Crystal record: Y3TiO (Pm-3m)

Y3TiO was derived from Y3ZrO (Pm-3m) by replacing Zr by Ti.

How was it computed?
Structure relaxed by r2SCAN in our DFT code. Also run on that structure: the hybrid HSE06 (our DFT code) and PBEsol+SOC (VASP). Relaxed separately: PBEsol (our DFT code).

Computing times, on virtual CPUs of a shared AMD EPYC server
Method | k-points | One run
r2SCAN (our DFT code) | 9×9×9 | 43 s on 1 CPU
PBEsol (our DFT code) | 9×9×9 | 31 s on 1 CPU
PBEsol+SOC (VASP) | 9×9×9 | not given
LAK (VASP) | 9×9×9 | not given
OFR2 (VASP) | 9×9×9 | not given
HSE06 (our DFT code) | 7×7×7 | 1.7 min on 6 CPUs
PBEsol+DMFT (w2dynamics) | 12×12×12 | not given
One run is the wall time to compute the 5-atom cell from scratch, at fixed geometry with those k-points, plus any analysis of its bands, orbitals and charges, which differs between methods. DMFT's k-points and times are for primitive cells, which can have fewer atoms, and one run covers its bands and all the iterations of its loop.

r2SCAN tends to overstate a metal's moments. HSE06 tends to make a metal's bands too wide and its moments too large, so a GGA is often nearer to measurement. The density of states is a broadened average over interpolated bands, and can be 20% or more from the value at the Fermi level itself. The spins were started parallel, and another order may lie lower. A review of the runs doubts the spin moment per atom and density of states from PBEsol+SOC (VASP), as the run may have ended in a false, metastable or unconverged electronic or spin state.

Where are the atoms?
data_Y3TiO
_symmetry_space_group_name_H-M 'Pm-3m'
_symmetry_Int_Tables_number 221
_cell_length_a 4.826
_cell_length_b 4.826
_cell_length_c 4.826
_cell_angle_alpha 90
_cell_angle_beta 90
_cell_angle_gamma 90
loop_
_atom_site_label
_atom_site_fract_x
_atom_site_fract_y
_atom_site_fract_z
O1 0.5 0.5 0.5
Y1 0 0.5 0.5
Ti1 0 0 0

What is known of its stability?
At 0 K, PBEsol finds no imaginary vibration at the zone centre, though the machine-learned potential SevenNet-l3i5 finds a vibration that is very soft or unstable.

What does the calculation predict?
Property | Method and value
Formation energy (eV/atom) | r2SCAN gives −1.166, PBEsol gives −1.078
Spin moment per atom (μB) | r2SCAN gives 0.61, HSE06 gives 0.63, PBEsol gives 0.21, PBEsol+SOC gives 0.00
Volume per atom (Å³) | r2SCAN gives 22.48, PBEsol gives 21.01
Bulk modulus (GPa) | PBEsol gives 71
Density of states at E_F (states/eV per atom) | r2SCAN gives 0.84, HSE06 gives 0.65, PBEsol gives 1.28, PBEsol+SOC gives 1.50
Shear modulus (GPa) | PBEsol gives 42
Debye temperature from elasticity (K) | PBEsol gives 339

It has no band gap in r2SCAN, and the states at the Fermi level are mainly Y d and Ti d. It has none in HSE06 either. The machine-learned potential SevenNet-l3i5 disagrees on the bulk modulus, giving 101 GPa. Dynamical mean-field theory (PBEsol+DMFT in w2dynamics; U = 4.6 eV and J = 0.57 eV on Ti d; a static U of 8 eV on O p) describes the paramagnet at 600 K. Such results depend on U and J, and some true Mott insulators stay metals. The paramagnet is a metal whose quasiparticles are damped, so its mass enhancement is rough. It has a mass enhancement of 1.5 and unscreened d moments of up to 1.0 μB.